Computed properties of Ag2SnSbTe4 (P2/m)

The starting structure is a calculated one from the Alexandria database (agm004820019).

How was it computed?
We optimised the atoms and lattice with plane-wave r2SCAN in VASP, keeping the symmetry. For comparison we relaxed it with PBEsol (GPAW) and the machine-learned potential PET-OMat-S.

Computing times, on virtual CPUs of a shared Intel Xeon server
Method | k-points | One run
r2SCAN (VASP) | 6×9×6 | not given
r2SCAN (GPAW) | 6×9×6 | 5 min on 8 CPUs
PBEsol (GPAW) | 6×9×6 | 2.6 min on 6 CPUs
rMS-RPBEl (VASP) | 6×9×6 | not given
r2SCAN+rVV10 (VASP) | 6×9×6 | not given
PET-OMat-S | n/a | under 1 s on 1 CPU
One run is the wall time to compute the 8-atom cell from scratch, at fixed geometry with those k-points, plus any analysis of its bands, orbitals and charges, which differs between methods.

The density of states is a broadened average over interpolated bands, and can be 20% or more from the value at the Fermi level itself.

Where are the atoms?
The crystal is monoclinic (P2/m). Its primitive cell in extended XYZ format, in Å:
8
Lattice="7.4034 0 0.0166 0 4.3013 0 -2.5241 0 7.0304" pbc="T T T"
Ag 0 0 0
Ag -1.262 2.151 3.515
Sn 3.702 2.151 0.008
Sb 2.44 0 3.524
Te -0.124 0 5.243
Te 5.004 0 1.804
Te 1.143 2.151 1.739
Te 3.736 2.151 5.308

What does the calculation predict?
Method | Formation energy (eV/atom) | Volume per atom (Å³) | Bulk modulus (GPa) | Density of states at E_F (states/eV per atom)
r2SCAN | −0.152 | 28.01 | n/a | 0.24
PBEsol | −0.134 | 26.62 | n/a | 0.27
PET-OMat-S | −0.138 | 28.49 | 48 | n/a

It has no band gap in r2SCAN.

What is known of its stability?
At 0 K, PET-OMat-S finds no imaginary vibration in a supercell of 16 atoms.